NbZn2 (Fd-3m)

This crystal was built from HfZn2 (Fd-3m) by replacing Hf by Ta, then replacing Ta by Nb.

How was it computed?
The geometry is from PBE (420 eV cutoff) under symmetry constraints. Values from r2SCAN+SOC and the machine-learned potential MACE-MPA-0 follow a separate relaxation.

Computing times, on virtual CPUs of a shared Intel Xeon (Granite Rapids) server
Method | k-points | One run
PBE | 8×8×8 | 22 s on 1 CPU
r2SCAN+SOC | 8×8×8 | 2.2 min on 1 CPU
MACE-MPA-0 | n/a | under 1 s on 1 CPU
One run is the wall time to compute the 6-atom cell from scratch, at fixed geometry with those k-points, plus any analysis of its bands, orbitals and charges, which differs between methods.

The density of states is a broadened average over interpolated bands, and can be 20% or more from the value at the Fermi level itself.

Where are the atoms?
Cubic, Fd-3m (No. 227, origin choice 1), with a = 7.126 Å
Zn 16c (0.125, 0.125, 0.125)
Nb 8b (0, 0, 1/2)

What does the calculation predict?
Property | Method and value
Formation energy (eV/atom) | PBE gives −0.156, r2SCAN+SOC gives −0.229, MACE-MPA-0 gives −0.166
Volume per atom (Å³) | PBE gives 15.08, r2SCAN+SOC gives 14.72, MACE-MPA-0 gives 15.18
Bulk modulus (GPa) | PBE gives 142, r2SCAN+SOC gives 156, MACE-MPA-0 gives 148
Density of states at E_F (states/eV per atom) | PBE gives 0.36, r2SCAN+SOC gives 0.34
Shear modulus (GPa) | PBE gives 86, r2SCAN+SOC gives 97, MACE-MPA-0 gives 71
Debye temperature from elasticity (K) | PBE gives 433, r2SCAN+SOC gives 457, MACE-MPA-0 gives 396
Highest phonon at Γ (cm⁻¹) | PBE gives 323, r2SCAN+SOC gives 329, MACE-MPA-0 gives 296

It has no band gap in PBE, and the states at the Fermi level are mainly Nb d. With 11×11×11 k-points in place of 8×8×8, PBE gives a density of states at E_F of 0.41 states/eV per atom.

What is known of its stability?
At 0 K, PBE finds no imaginary vibration at the zone centre.